Relaxed structures: Fe

In pure Fe, every Fe atom was replaced by Mn, Co, Ni or Ru. Each began in the structure of Fe, and the atoms and the lattice relaxed within its symmetry.

Co (Fm-3m), relaxed in PBE (Quantum ESPRESSO) (doubtful):
{"group": "Fm-3m", "cell": {"a": 3.449}, "sites": [["Co", "4a", 0, 0, 0]]}

Ni (Fm-3m), relaxed in PBE (Quantum ESPRESSO) (doubtful):
{"group": "Fm-3m", "cell": {"a": 3.509}, "sites": [["Ni", "4a", 0, 0, 0]]}
